Relaxed structures: BaNiF4

Films of BaNiF4 with (010) faces were cut to different thicknesses. Each has the bulk's composition, and bare surfaces. The in-plane lattice was held at the bulk's, and all atoms relaxed.

BaNiF4 (Cmc21), spin-polarized, relaxed in r2SCAN (VASP):
{"group": "Cmc2_1", "cell": {"a": 4.166, "b": 14.401, "c": 5.785}, "sites": [["Ba", "4a", 0, 0.3555, 0.0369], ["F", "4a", 0, 0.0259, 0.6866], ["F", "4a", 0, 0.1687, 0.2706], ["F", "4a", 0, 0.1987, 0.7994], ["F", "4a", 0, 0.4203, 0.4968], ["Ni", "4a", 0, 0.0885, 0]]}

The (010) surface of BaNiF4 (Cmc21), 7.2 Å film, spin-polarized, relaxed in r2SCAN (VASP):
12
Lattice="5.7848 0 0 0 4.1665 0 0 0 18.7259" pbc="T T F"
F 4.252 2.083 6.612
F 1.292 2.083 6.858
Ba 5.65 0 7.539
Ni 2.874 2.083 7.972
F 2.878 0 8.208
F 4.514 2.083 9.184
F 1.621 2.083 9.542
F 5.771 0 10.518
Ni 5.766 2.083 10.754
Ba 2.757 0 11.187
F 4.185 2.083 11.868
F 1.36 2.083 12.114

The (010) surface of BaNiF4 (Cmc21), 7.2 Å film, spin-polarized, relaxed in PBEsol (Quantum ESPRESSO):
12
Lattice="5.7856 0 0 0 4.1497 0 0 0 18.7259" pbc="T T F"
F 4.21 2.075 6.589
F 1.276 2.075 6.916
Ba 5.607 0 7.544
Ni 2.878 2.075 7.987
F 2.897 0 8.26
F 4.595 2.075 9.117
F 1.702 2.075 9.609
F 0.004 0 10.465
Ni 5.771 2.075 10.739
Ba 2.714 0 11.182
F 4.169 2.075 11.81
F 1.318 2.075 12.137

The (010) surface of BaNiF4 (Cmc21), 14.4 Å film, spin-polarized, relaxed in r2SCAN (VASP):
24
Lattice="5.7848 0 0 0 4.1665 0 0 0 25.922" pbc="T T F"
F 4.167 2.083 6.565
F 1.254 2.083 6.967
Ba 5.579 0 7.473
Ni 2.877 2.083 8.026
F 2.892 0 8.216
F 4.623 2.083 9.095
F 1.769 2.083 9.698
F 0.013 0 10.51
Ni 0.005 2.083 10.681
Ba 2.718 0 11.414
F 4.245 2.083 11.86
F 1.209 2.083 12.223
F 4.101 0 13.699
F 1.352 0 14.062
Ba 5.61 2.083 14.508
Ni 2.897 0 15.241
F 2.905 2.083 15.412
F 4.661 0 16.224
F 1.731 0 16.827
F 5.784 2.083 17.706
Ni 5.769 0 17.896
Ba 2.686 2.083 18.449
F 4.147 0 18.955
F 1.275 0 19.357

The (010) surface of BaNiF4 (Cmc21), 14.4 Å film, spin-polarized, relaxed in PBEsol (Quantum ESPRESSO):
24
Lattice="5.7856 0 0 0 4.1497 0 0 0 25.922" pbc="T T F"
F 4.136 2.075 6.567
F 1.248 2.075 7.006
Ba 5.547 0 7.49
Ni 2.873 2.075 8.046
F 2.912 0 8.276
F 4.667 2.075 9.057
F 1.815 2.075 9.742
F 0.04 0 10.45
Ni 0.01 2.075 10.664
Ba 2.689 0 11.413
F 4.238 2.075 11.819
F 1.179 2.075 12.23
F 4.072 0 13.692
F 1.345 0 14.103
Ba 5.582 2.075 14.509
Ni 2.903 0 15.258
F 2.933 2.075 15.472
F 4.708 0 16.18
F 1.774 0 16.865
F 0.019 2.075 17.646
Ni 5.765 0 17.876
Ba 2.655 2.075 18.432
F 4.141 0 18.916
F 1.243 0 19.355

The (010) surface of BaNiF4 (Cmc21), 21.6 Å film, spin-polarized, relaxed in r2SCAN (VASP):
36
Lattice="5.7848 0 0 0 4.1665 0 0 0 33.118" pbc="T T F"
F 4.166 2.083 6.546
F 1.256 2.083 6.955
Ba 5.579 0 7.452
Ni 2.88 2.083 8.012
F 2.896 0 8.199
F 4.631 2.083 9.074
F 1.775 2.083 9.687
F 0.016 0 10.497
Ni 0.009 2.083 10.663
Ba 2.714 0 11.407
F 4.247 2.083 11.839
F 1.207 2.083 12.213
F 4.048 0 13.692
F 1.321 0 14.122
Ba 5.572 2.083 14.479
Ni 2.886 0 15.278
F 2.908 2.083 15.407
F 4.7 0 16.188
F 1.807 0 16.931
F 0.015 2.083 17.711
Ni 5.778 0 17.841
Ba 2.68 2.083 18.639
F 4.213 0 18.996
F 1.156 0 19.426
F 4.099 2.083 20.905
F 1.354 2.083 21.279
Ba 5.606 0 21.711
Ni 2.901 2.083 22.455
F 2.908 0 22.622
F 4.668 2.083 23.431
F 1.739 2.083 24.044
F 0.004 0 24.919
Ni 5.773 2.083 25.106
Ba 2.686 0 25.666
F 4.148 2.083 26.163
F 1.273 2.083 26.572

The (010) surface of BaNiF4 (Cmc21), 21.6 Å film, spin-polarized, relaxed in PBEsol (Quantum ESPRESSO):
36
Lattice="5.7856 0 0 0 4.1497 0 0 0 33.118" pbc="T T F"
F 4.144 2.075 6.562
F 1.255 2.075 7
Ba 5.555 0 7.485
Ni 2.88 2.075 8.04
F 2.919 0 8.269
F 4.675 2.075 9.053
F 1.822 2.075 9.737
F 0.047 0 10.448
Ni 0.019 2.075 10.66
Ba 2.692 0 11.41
F 4.248 2.075 11.816
F 1.187 2.075 12.228
F 4.007 0 13.695
F 1.302 0 14.17
Ba 5.535 2.075 14.485
Ni 2.876 0 15.302
F 2.928 2.075 15.471
F 4.727 0 16.15
F 1.834 0 16.968
F 0.035 2.075 17.647
Ni 5.769 0 17.816
Ba 2.642 2.075 18.633
F 4.195 0 18.948
F 1.114 0 19.423
F 4.08 2.075 20.89
F 1.355 2.075 21.302
Ba 5.585 0 21.708
Ni 2.912 2.075 22.458
F 2.94 0 22.67
F 4.715 2.075 23.381
F 1.782 2.075 24.065
F 0.026 0 24.849
Ni 5.773 2.075 25.078
Ba 2.662 0 25.633
F 4.148 2.075 26.118
F 1.251 2.075 26.556
